Relaxed structures: LaCrFeP2

In LaCrFeP2, one Cr atom in 5 was replaced by V or W. All runs used one cell of 25 atoms, in which the atoms and the lattice relaxed.

LaCrFeP2 (I-4m2), spin-polarized, relaxed in PBEsol:
{"group": "I-4m2", "cell": {"a": 3.77, "c": 11.279}, "sites": [["Cr", "2d", 0, 0.5, 0.75], ["Fe", "2c", 0, 0.5, 0.25], ["La", "2a", 0, 0, 0], ["P", "4e", 0, 0, 0.3587]]}

V substituting for Cr in LaCrFeP2 (I-4m2), 1 in 5, spin-polarized, relaxed in PBEsol:
{"group": "I-4", "cell": {"a": 8.442, "c": 11.302}, "sites": [["Cr", "8g", 0.1014, 0.6994, 0.5009], ["Fe", "2b", 0, 0, 0.5], ["Fe", "8g", 0.0998, 0.6995, 0.9997], ["La", "2c", 0, 0.5, 0.25], ["La", "8g", 0.1, 0.2004, 0.7488], ["P", "4f", 0, 0.5, 0.6089], ["P", "8g", 0.0989, 0.2004, 0.3927], ["P", "8g", 0.1009, 0.2021, 0.1116], ["V", "2a", 0, 0, 0]]}

W substituting for Cr in LaCrFeP2 (I-4m2), 1 in 5, spin-polarized, relaxed in PBEsol:
{"group": "I-4", "cell": {"a": 8.456, "c": 11.386}, "sites": [["Cr", "8g", 0.1008, 0.6994, 0.5025], ["Fe", "2b", 0, 0, 0.5], ["Fe", "8g", 0.1003, 0.6978, 0.9996], ["La", "2c", 0, 0.5, 0.25], ["La", "8g", 0.0997, 0.2002, 0.7477], ["P", "4f", 0, 0.5, 0.6099], ["P", "8g", 0.0975, 0.1998, 0.3935], ["P", "8g", 0.1029, 0.2067, 0.1137], ["W", "2a", 0, 0, 0]]}
